AuCuPb4Sn4 (C2)

The starting structure is that of AuSn4 (Aea2), with half of the Au replaced by Cu and half of the Sn replaced by Pb in one ordered arrangement.

Method
VASP relaxed the cell in PBE, with PBE PAW potentials (Cu, Sn_d, Au, Pb_d), a 500 eV cutoff, Gaussian smearing of 0.1 eV. A copy was also relaxed with the machine-learned potential PET-OMat-S.

Computing times, on virtual CPUs of a shared server
Method | k-points | One run
PBE (VASP) | 5×5×5 | 3.3 min on 8 CPUs
PET-OMat-S | n/a | under 1 s on 1 CPU
One run is the wall time to compute the 10-atom cell from scratch, at fixed geometry with those k-points, plus any analysis of its bands, orbitals and charges, which differs between methods.

A machine-learned potential finds that this structure, once disturbed, distorts and gains at least 7 meV per atom. The density of states is a broadened average over interpolated bands, and can be 20% or more from the value at the Fermi level itself. The k-mesh alone can make changes of about 3% in the density of states, so its trend here is hardly resolved.

Structure
The crystal is monoclinic (C2). Its primitive cell in POSCAR format:
AuCuPb4Sn4
1.0
3.4138 -5.9604 0
3.4138 5.9604 0
0.019 0 6.7372
Cu Sn Au Pb
1 4 1 4
Direct
0.4964 0.5036 0.5
0.5337 0.7581 0.8278
0.2419 0.4663 0.1722
0.0608 0.2792 0.6477
0.7208 0.9392 0.3523
0.9795 0.0205 0
0.9585 0.6868 0.6723
0.3132 0.0415 0.3277
0.4658 0.1903 0.8213
0.8097 0.5342 0.1787

Properties
Method | Formation energy (eV/atom) | Volume per atom (Å³) | Density of states at E_F (states/eV per atom)
PBE | −0.002 | 27.42 | 0.48
PET-OMat-S | −0.012 | 27.56 | n/a

It has no band gap in PBE.

Stability
At 0 K, PET-OMat-S finds almost no stiffness against one strain.